Computed properties of RbNaPb2SbAs (Cm)

RbNaPb2SbAs was derived from RbNaPb2As2 (P3m1) by replacing 50% of the As by Sb in an ordered pattern.

The geometry is from PBEsol (our DFT code, 420 eV cutoff) under symmetry constraints. Values from the hybrid HSE06 (our DFT code) and the machine-learned potential PET-MAD-S 1.6 follow a separate relaxation.

Computing times, on virtual CPUs of a shared AMD EPYC server
Method | k-points | One run
PBEsol (our DFT code) | 6×6×6 | 4 min on 2 CPUs
r2SCAN (our DFT code) | 6×6×6 | 2.3 min on 4 CPUs
r2SCAN-L (VASP) | 6×6×6 | not given
r2SCAN0 (our DFT code) | 4×4×4 | 65 s on 16 CPUs
HSE06 (our DFT code) | 4×4×4 | 3.1 min on 8 CPUs
PET-MAD-S 1.6 | n/a | under 1 s on 1 CPU
One run is the wall time to compute the 12-atom cell from scratch, at fixed geometry with those k-points, plus any analysis of its bands, orbitals and charges, which differs between methods. Semilocal runs correct the energies, forces and stresses of r2SCAN0 (our DFT code) and HSE06 (our DFT code) for a coarse k-mesh, and a single run's time leaves them out.

Spin-orbit coupling is left out of the properties listed below, though the crystal holds Pb and Sb. The HSE06 k-mesh is coarse, which can put its gap about 0.1 eV off.

data_RbNaPb2SbAs
_symmetry_space_group_name_H-M 'Cm'
_symmetry_Int_Tables_number 8
_cell_length_a 25.073
_cell_length_b 4.412
_cell_length_c 7.625
_cell_angle_alpha 90
_cell_angle_beta 107.47
_cell_angle_gamma 90
loop_
_atom_site_label
_atom_site_fract_x
_atom_site_fract_y
_atom_site_fract_z
Na1 0.2436 0 0.588
Na2 0.7459 0 0.066
Sb1 0.3205 0 0.3204
As1 0.8149 0 0.8128
Sb2 0.096 0 0.4325
As2 0.5924 0 0.9253
Rb1 0.0013 0 0.9963
Rb2 0.495 0 0.5038
Pb1 0.654 0 0.3014
Pb2 0.1507 0 0.8382
Pb3 0.8785 0 0.5661
Pb4 0.375 0 0.0171

Method | Band gap (eV) | Formation energy (eV/atom) | Volume per atom (Å³) | Bulk modulus (GPa)
PBEsol | 0.18 | −0.243 | 33.52 | 22
HSE06 | 0.53 | −0.320 | 34.64 | n/a
PET-MAD-S 1.6 | n/a | −0.413 | 34.20 | 22

r2SCAN0 typically makes a semiconductor's gap 0.7 eV too wide. The hybrid r2SCAN0 in our DFT code disagrees on the band gap, giving 1.14 eV.

At 0 K, PBEsol finds no imaginary vibration at the zone centre. Its PBEsol energy of mixing from RbNaPb2As2 and RbNaPb2Sb2 in the P3m1 structure is +7 meV/atom.